Relaxed structures from a DFT study of Hf on C's site in C (Fd-3m); neutral

They can include metastable forms, forms that only their symmetry keeps from distorting, and reference structures, such as a clean host or a free molecule. Many lattices were held, and may come from another functional.

A supercell with the defect (63 C and 1 Hf atoms), relaxed in r2SCAN:
64
Lattice="0 0 7.1222 0 -7.1222 0 7.1222 0 0" pbc="T T T"
Hf 0.185 -6.417 0.185
C 2.3 -4.845 0.429
C 3.995 -3.105 0.449
C 5.736 -1.409 0.429
C 2.225 -1.334 0.445
C 4.004 -6.684 0.451
C 5.739 -4.848 0.513
C 0.452 -3.113 0.451
C 3.124 -5.78 1.338
C 1.336 -4 1.336
C 3.114 -2.223 1.324
C 6.67 -2.233 1.338
C 4.891 -0.445 1.336
C 4.863 -3.972 1.351
C 1.389 -0.499 1.389
C 6.478 -5.588 1.641
C 2.225 -6.677 2.224
C 3.996 -4.893 2.24
C 2.222 -3.107 2.222
C 5.783 -3.106 2.24
C 0.445 -1.334 2.224
C 3.998 -1.332 2.222
C 5.736 -6.661 2.299
C 0.429 -4.845 2.299
C 1.338 -5.78 3.124
C 3.113 -4.001 3.113
C 1.325 -2.223 3.113
C 4.891 -2.223 3.113
C 3.114 -0.434 3.113
C 6.67 -0.448 3.124
C 4.861 -5.798 3.159
C 6.688 -3.97 3.159
C 0.452 -6.684 4.004
C 3.995 -6.681 3.995
C 2.24 -4.893 3.996
C 5.787 -4.897 4.028
C 0.449 -3.105 3.995
C 4.007 -3.117 4.007
C 2.222 -1.332 3.997
C 5.783 -1.35 3.996
C 3.159 -5.798 4.86
C 6.695 -5.805 4.891
C 1.351 -3.972 4.862
C 4.906 -4.015 4.905
C 6.688 -2.268 4.86
C 3.113 -2.223 4.891
C 4.863 -0.461 4.862
C 1.336 -0.445 4.89
C 2.3 -6.661 5.735
C 5.739 -6.745 5.738
C 0.513 -4.848 5.738
C 0.429 -1.409 5.735
C 4.028 -4.897 5.787
C 2.24 -3.106 5.783
C 5.787 -3.138 5.787
C 3.996 -1.35 5.783
C 1.642 -5.588 6.478
C 6.478 -0.751 6.478
C 4.891 -5.805 6.695
C 3.159 -3.97 6.688
C 6.695 -4.001 6.695
C 4.861 -2.268 6.688
C 1.338 -2.233 6.67
C 3.124 -0.448 6.67

A supercell with the defect (215 C and 1 Hf atoms), relaxed in r2SCAN:
216
Lattice="0 0 10.6834 0 -10.6834 0 10.6834 0 0" pbc="T T T"
Hf 0.195 -9.986 0.191
C 4.015 -10.234 0.442
C 5.791 -8.455 0.448
C 2.312 -8.395 0.426
C 4.039 -6.646 0.444
C 2.231 -4.891 0.445
C 5.784 -4.892 0.445
C 9.347 -4.899 0.448
C 0.443 -3.124 0.442
C 4.011 -3.119 0.443
C 7.537 -3.147 0.444
C 9.286 -1.42 0.426
C 2.231 -1.339 0.441
C 5.783 -1.339 0.445
C 7.557 -10.247 0.455
C 9.297 -8.405 0.517
C 0.456 -6.665 0.455
C 7.551 -6.659 0.455
C 3.134 -9.336 1.333
C 6.67 -9.346 1.345
C 1.34 -7.554 1.34
C 4.905 -7.557 1.339
C 3.124 -5.776 1.337
C 6.667 -5.775 1.34
C 10.237 -5.779 1.345
C 1.336 -4.005 1.335
C 4.896 -4.004 1.334
C 8.449 -4.014 1.339
C 3.123 -2.232 1.324
C 6.668 -2.232 1.337
C 10.228 -2.242 1.333
C 4.897 -0.444 1.335
C 8.446 -0.448 1.34
C 8.418 -7.527 1.36
C 1.396 -0.504 1.398
C 10.037 -9.145 1.65
C 2.231 -10.234 2.231
C 5.783 -10.238 2.23
C 4.014 -8.452 2.228
C 7.545 -8.451 2.249
C 2.231 -6.669 2.23
C 5.785 -6.67 2.232
C 9.343 -6.653 2.249
C 0.446 -4.891 2.23
C 4.006 -4.889 2.227
C 7.561 -4.893 2.232
C 2.223 -3.112 2.222
C 5.781 -3.114 2.227
C 9.343 -3.122 2.228
C 0.442 -1.339 2.231
C 4.004 -1.331 2.222
C 7.561 -1.339 2.23
C 9.286 -10.217 2.313
C 0.426 -8.394 2.313
C 1.334 -9.336 3.134
C 4.898 -9.343 3.121
C 3.118 -7.563 3.118
C 6.667 -7.56 3.128
C 1.337 -5.776 3.123
C 4.894 -5.781 3.118
C 8.451 -5.775 3.128
C 3.115 -4 3.114
C 6.673 -4.003 3.118
C 10.235 -4.006 3.121
C 1.325 -2.232 3.124
C 4.891 -2.223 3.114
C 8.455 -2.227 3.118
C 3.124 -0.433 3.124
C 6.668 -0.445 3.123
C 10.227 -0.442 3.134
C 8.402 -9.35 3.179
C 10.241 -7.51 3.179
C 0.443 -10.234 4.015
C 4.011 -10.236 4.01
C 7.537 -10.236 4.038
C 2.229 -8.452 4.013
C 5.783 -8.453 4.014
C 9.336 -8.445 4.038
C 4.008 -6.672 4.006
C 7.565 -6.673 4.015
C 0.444 -6.645 4.038
C 2.228 -4.889 4.005
C 5.785 -4.893 4.008
C 9.345 -4.891 4.014
C 0.444 -3.119 4.01
C 4.004 -3.112 4.003
C 7.563 -3.116 4.006
C 2.223 -1.332 4.003
C 5.781 -1.337 4.005
C 9.343 -1.337 4.014
C 3.121 -9.343 4.897
C 6.665 -9.348 4.912
C 10.236 -9.344 4.907
C 1.339 -7.557 4.905
C 4.898 -7.563 4.897
C 8.453 -7.561 4.913
C 3.118 -5.781 4.894
C 6.676 -5.784 4.9
C 10.24 -5.773 4.912
C 1.335 -4.004 4.895
C 4.895 -4.003 4.894
C 8.454 -4.006 4.897
C 3.115 -2.223 4.891
C 6.673 -2.227 4.894
C 10.235 -2.23 4.898
C 1.336 -0.444 4.896
C 4.896 -0.443 4.895
C 8.449 -0.447 4.905
C 2.231 -10.238 5.782
C 5.784 -10.238 5.783
C 9.347 -10.241 5.79
C 0.449 -8.455 5.79
C 4.015 -8.453 5.782
C 7.566 -8.456 5.796
C 2.233 -6.67 5.784
C 5.79 -6.675 5.789
C 9.348 -6.674 5.796
C 0.446 -4.892 5.783
C 4.009 -4.893 5.784
C 7.567 -4.898 5.789
C 2.228 -3.114 5.78
C 5.785 -3.117 5.784
C 9.345 -3.123 5.782
C 0.446 -1.339 5.782
C 4.006 -1.337 5.78
C 7.561 -1.341 5.784
C 8.457 -9.353 6.68
C 1.346 -9.346 6.67
C 4.913 -9.348 6.664
C 3.129 -7.56 6.667
C 6.682 -7.567 6.682
C 10.245 -7.566 6.68
C 1.341 -5.775 6.667
C 4.901 -5.784 6.675
C 8.459 -5.79 6.682
C 3.118 -4.003 6.672
C 6.676 -4.009 6.675
C 10.24 -4.021 6.664
C 1.337 -2.232 6.667
C 4.894 -2.227 6.672
C 8.451 -2.237 6.667
C 10.238 -0.454 6.67
C 3.124 -0.445 6.667
C 6.667 -0.449 6.667
C 4.039 -10.236 7.536
C 7.551 -10.248 7.55
C 2.25 -8.451 7.543
C 0.457 -6.659 7.55
C 0.445 -3.148 7.536
C 9.343 -1.358 7.543
C 0.456 -10.248 7.556
C 5.797 -8.456 7.565
C 9.355 -8.463 7.573
C 4.016 -6.673 7.564
C 7.573 -6.681 7.572
C 2.233 -4.893 7.56
C 5.79 -4.898 7.566
C 9.348 -4.905 7.565
C 4.008 -3.116 7.562
C 7.565 -3.125 7.564
C 2.231 -1.339 7.56
C 5.785 -1.341 7.56
C 3.179 -9.35 8.401
C 10.259 -9.367 8.444
C 1.36 -7.526 8.417
C 1.339 -4.014 8.448
C 10.242 -2.288 8.401
C 8.418 -0.468 8.417
C 1.34 -0.449 8.444
C 4.906 -0.447 8.448
C 6.681 -9.353 8.457
C 4.914 -7.561 8.452
C 8.467 -7.575 8.466
C 3.129 -5.775 8.451
C 6.682 -5.79 8.458
C 10.245 -5.789 8.457
C 4.898 -4.006 8.454
C 8.453 -4.022 8.452
C 3.119 -2.227 8.454
C 6.667 -2.237 8.451
C 9.297 -10.309 9.296
C 2.313 -10.218 9.284
C 5.791 -10.241 9.346
C 0.517 -8.405 9.296
C 4.039 -8.445 9.335
C 2.25 -6.653 9.342
C 5.797 -6.674 9.347
C 0.449 -4.899 9.346
C 4.015 -4.891 9.344
C 7.566 -4.905 9.347
C 2.229 -3.122 9.342
C 5.783 -3.123 9.344
C 9.337 -3.147 9.335
C 0.426 -1.422 9.284
C 7.545 -1.358 9.342
C 4.014 -1.337 9.342
C 7.575 -8.463 9.354
C 9.355 -6.683 9.354
C 1.651 -9.143 10.033
C 10.035 -0.759 10.033
C 4.908 -9.344 10.235
C 6.681 -7.566 10.244
C 3.179 -7.51 10.241
C 1.346 -5.779 10.237
C 4.913 -5.773 10.239
C 8.457 -5.789 10.244
C 3.121 -4.006 10.235
C 6.665 -4.021 10.239
C 10.236 -4.016 10.235
C 8.402 -2.287 10.241
C 1.334 -2.242 10.227
C 4.898 -2.229 10.235
C 6.67 -0.454 10.237
C 3.134 -0.442 10.227
C 8.445 -9.367 10.259
C 10.259 -7.553 10.259

A supercell with the defect (63 C and 1 Hf atoms), relaxed in HSE06 with r2SCAN's correction to the forces for the k-mesh:
64
Lattice="0 0 7.0868 0 -7.0868 0 7.0868 0 0" pbc="T T T"
Hf 0.177 -6.373 0.173
C 3.987 -6.649 0.449
C 2.293 -4.818 0.43
C 0.453 -3.096 0.449
C 3.979 -3.088 0.447
C 5.709 -1.402 0.43
C 2.217 -1.326 0.441
C 5.713 -4.822 0.508
C 3.11 -5.748 1.333
C 1.332 -3.978 1.331
C 4.84 -3.949 1.347
C 3.099 -2.208 1.319
C 6.639 -2.219 1.333
C 4.869 -0.441 1.331
C 1.38 -0.489 1.379
C 6.447 -5.556 1.637
C 2.217 -6.641 2.212
C 3.981 -4.867 2.229
C 2.215 -3.09 2.211
C 5.758 -3.09 2.229
C 0.445 -1.326 2.212
C 3.981 -1.324 2.211
C 5.709 -6.63 2.288
C 0.434 -4.818 2.288
C 4.839 -5.765 3.144
C 1.334 -5.748 3.109
C 3.1 -3.977 3.099
C 6.656 -3.947 3.144
C 1.32 -2.208 3.098
C 4.868 -2.209 3.099
C 3.099 -0.429 3.098
C 6.639 -0.443 3.109
C 0.453 -6.649 3.983
C 3.979 -6.647 3.974
C 2.233 -4.867 3.977
C 5.763 -4.871 4.007
C 0.451 -3.087 3.974
C 3.991 -3.1 3.987
C 2.215 -1.324 3.976
C 5.758 -1.342 3.976
C 3.145 -5.765 4.837
C 1.348 -3.948 4.838
C 6.656 -2.254 4.837
C 4.839 -0.457 4.838
C 6.663 -5.772 4.868
C 4.883 -3.992 4.882
C 3.1 -2.209 4.867
C 1.332 -0.441 4.868
C 5.712 -6.709 5.708
C 2.293 -6.63 5.705
C 0.513 -4.821 5.708
C 0.434 -1.402 5.705
C 4.011 -4.871 5.758
C 2.233 -3.09 5.754
C 5.762 -3.12 5.758
C 3.981 -1.342 5.754
C 1.639 -5.556 6.445
C 6.447 -0.748 6.445
C 1.334 -2.219 6.638
C 3.11 -0.443 6.638
C 4.869 -5.772 6.662
C 6.663 -3.978 6.662
C 3.145 -3.948 6.655
C 4.839 -2.254 6.655

A supercell with the defect (63 C and 1 Hf atoms), relaxed in PBEsol with r2SCAN's correction to the forces for the k-mesh:
64
Lattice="0 0 7.1099 0 -7.1099 0 7.1099 0 0" pbc="T T T"
Hf 0.175 -6.391 0.17
C 2.299 -4.835 0.432
C 3.992 -3.098 0.449
C 5.728 -1.405 0.432
C 2.223 -1.329 0.442
C 4 -6.671 0.451
C 5.731 -4.838 0.51
C 0.455 -3.107 0.451
C 3.12 -5.766 1.338
C 1.336 -3.991 1.335
C 3.109 -2.215 1.324
C 6.66 -2.226 1.338
C 4.885 -0.442 1.335
C 4.856 -3.962 1.352
C 1.383 -0.489 1.381
C 6.465 -5.571 1.645
C 2.222 -6.662 2.218
C 3.994 -4.883 2.236
C 2.222 -3.1 2.218
C 5.777 -3.1 2.236
C 0.446 -1.329 2.218
C 3.994 -1.329 2.218
C 5.729 -6.652 2.295
C 0.436 -4.835 2.295
C 1.339 -5.767 3.119
C 3.11 -3.99 3.109
C 1.325 -2.215 3.107
C 4.884 -2.216 3.109
C 3.108 -0.431 3.107
C 6.66 -0.445 3.119
C 4.854 -5.784 3.155
C 6.678 -3.961 3.155
C 0.455 -6.671 3.996
C 3.991 -6.669 3.987
C 2.241 -4.883 3.989
C 5.781 -4.887 4.02
C 0.453 -3.097 3.987
C 4.004 -3.11 4
C 2.222 -1.328 3.989
C 5.777 -1.347 3.989
C 3.156 -5.784 4.854
C 6.686 -5.792 4.884
C 1.353 -3.962 4.854
C 4.899 -4.005 4.898
C 6.678 -2.262 4.854
C 3.11 -2.216 4.883
C 4.855 -0.459 4.854
C 1.336 -0.442 4.884
C 2.3 -6.652 5.725
C 5.731 -6.731 5.727
C 0.515 -4.838 5.727
C 0.436 -1.406 5.725
C 4.025 -4.888 5.777
C 2.241 -3.1 5.773
C 5.781 -3.131 5.777
C 3.994 -1.347 5.773
C 1.647 -5.571 6.464
C 6.465 -0.753 6.464
C 4.885 -5.792 6.685
C 3.156 -3.961 6.677
C 6.686 -3.991 6.685
C 4.855 -2.262 6.677
C 1.339 -2.227 6.659
C 3.121 -0.445 6.659
